Relaxed structures: La

In pure La, one La atom in 36 was replaced by Sr, Y or Zr. All runs used one cell of 36 atoms, in which the atoms and the lattice relaxed.

Sr substituting for La in La (I4/mmm), 1 in 36, relaxed in PBEsol:
{"group": "I4/mmm", "cell": {"a": 15.42, "c": 10.303}, "sites": [["La", "2b", 0, 0, 0.5], ["La", "4d", 0, 0.5, 0.25], ["La", "8h", 0.1657, 0.1657, 0.5], ["La", "8h", 0.1727, 0.1727, 0], ["La", "8i", 0, 0.3276, 0], ["La", "8j", 0, 0.3344, 0.5], ["La", "16k", 0.167, 0.333, 0.25], ["La", "16n", 0, 0.1734, 0.2591], ["Sr", "2a", 0, 0, 0]]}

Y substituting for La in La (I4/mmm), 1 in 36, relaxed in PBEsol:
{"group": "I4/mmm", "cell": {"a": 15.353, "c": 10.283}, "sites": [["La", "2b", 0, 0, 0.5], ["La", "4d", 0, 0.5, 0.25], ["La", "8h", 0.1661, 0.1661, 0], ["La", "8h", 0.1672, 0.1672, 0.5], ["La", "8i", 0, 0.3324, 0], ["La", "8j", 0, 0.3317, 0.5], ["La", "16k", 0.1665, 0.3335, 0.25], ["La", "16n", 0, 0.1679, 0.2505], ["Y", "2a", 0, 0, 0]]}

Zr substituting for La in La (I4/mmm), 1 in 36, relaxed in PBEsol:
{"group": "I4/mmm", "cell": {"a": 15.302, "c": 10.227}, "sites": [["La", "2b", 0, 0, 0.5], ["La", "4d", 0, 0.5, 0.25], ["La", "8h", 0.1604, 0.1604, 0], ["La", "8h", 0.1687, 0.1687, 0.5], ["La", "8i", 0, 0.337, 0], ["La", "8j", 0, 0.331, 0.5], ["La", "16k", 0.1661, 0.3339, 0.25], ["La", "16n", 0, 0.1617, 0.2427], ["Zr", "2a", 0, 0, 0]]}
